Tetragonal Tm4Zr5Fe2As4 from first principles

The starting structure is that of Zr9Ni2P4 (P4/mbm), with the Zr on one of its sites replaced by Tm, Ni replaced by Fe, and P replaced by As.

VASP relaxed the atoms and the lattice in PBE, with PBE PAW potentials (Fe_pv, As, Zr_sv, Tm_3), a 520 eV cutoff, Gaussian smearing of 0.1 eV and 2×2×7 k-points along the computed cell's own vectors. The spins are collinear and spin–orbit coupling is left out, so no moment has an orbital part. An atom's moment is the part within a sphere round it, so the atoms' moments needn't add up to the cell's. In a test, such moments on V to Ni lay typically 0.2 to 0.4 μB from measured ordered moments. In a test, a search of spin orders like the one below ended with antiparallel spins for three in four known antiferromagnets, and with parallel ones for seven in eight ferromagnets.

Computing times, on virtual CPUs of a shared Intel Xeon server
Method | k-points | Work | Runs | Total CPU time
PBE (VASP) | 2×2×7 | 1 cell of 30 atoms, relaxed | 12 | 30 h
A total includes any relaxation, mostly from another method's geometry, and further runs for band edges, spin states, other properties or references, whose cells and meshes can differ.

The 4f electrons of Tm are frozen in the core, as in Tm³⁺, so no computed moment includes theirs. By Hund's rules the free ion has 7 μB, from spin and orbit together, and a crystal's field can lower that. The PBE formation energy is against the pure elements, each relaxed by the same method, and has no fitted corrections. In a test on known compounds, such values lay typically 0.05 eV per atom from measured enthalpies, and over 0.18 in one case of ten. It doesn't show whether the crystal is stable against other compounds.

The crystal is tetragonal (P4/mbm). Its 30-atom cell in JSON:
{"lattice_angstrom": [[12.6493, 0.0, 0.0], [0.0, 12.6493, 0.0], [0.0, 0.0, 3.8089]], "species": ["Fe", "Fe", "Fe", "Fe", "As", "As", "As", "As", "As", "As", "As", "As", "Zr", "Zr", "Zr", "Zr", "Zr", "Zr", "Zr", "Zr", "Zr", "Zr", "Tm", "Tm", "Tm", "Tm", "Tm", "Tm", "Tm", "Tm"], "fractional": [[0.2496, 0.2504, 0.0], [0.2504, 0.7504, 0.0], [0.7496, 0.2496, 0.0], [0.7504, 0.7496, 0.0], [0.2313, 0.0547, 0.0], [0.0547, 0.7687, 0.0], [0.9453, 0.2313, 0.0], [0.7687, 0.9453, 0.0], [0.2687, 0.5547, 0.0], [0.7313, 0.4453, 0.0], [0.5547, 0.7313, 0.0], [0.4453, 0.2687, 0.0], [0.0, 0.0, 0.0], [0.5, 0.5, 0.0], [0.0975, 0.4025, 0.0], [0.4025, 0.9025, 0.0], [0.5975, 0.0975, 0.0], [0.9025, 0.5975, 0.0], [0.3841, 0.1159, 0.5], [0.1159, 0.6159, 0.5], [0.8841, 0.3841, 0.5], [0.6159, 0.8841, 0.5], [0.111, 0.1832, 0.5], [0.1832, 0.889, 0.5], [0.8168, 0.111, 0.5], [0.889, 0.8168, 0.5], [0.389, 0.6832, 0.5], [0.611, 0.3168, 0.5], [0.6832, 0.611, 0.5], [0.3168, 0.389, 0.5]]}

Spin moments in μB, without the 4f electrons of Tm, in the same order of atoms:
PBE: 0.91 0.97 0.97 −1.10 0.00 −0.01 0.00 0.00 0.00 −0.01 0.00 0.00 0.05 0.05 −0.16 −0.11 −0.11 0.13 −0.06 −0.06 −0.06 0.04 −0.09 −0.08 −0.09 0.10 −0.09 −0.08 0.10 −0.09

Property | Method and value
Net spin moment of the 30-atom cell, without the 4f electrons of Tm | PBE gives 0.88 μB
Formation energy | PBE gives −0.691 eV/atom
Volume | PBE gives 20.32 Å³ per atom

In PBE the state given has antiparallel spins that don't cancel, and no gap or one of under 0.1 eV. Its spins started with sizes of 3 μB on Fe. The crystal was first relaxed from a start with parallel spins, and two other patterns of signs were then tried at that geometry. The lower lay 9 meV per atom of Fe below the first state, so it was relaxed in its turn and is the one given. The first had parallel spins, with a net moment of 0.09 μB for this cell. So small a difference leaves the true order open. The relaxation kept the symmetry of the atoms and their starting spins. Any distortions of under 0.02 Å were then averaged out.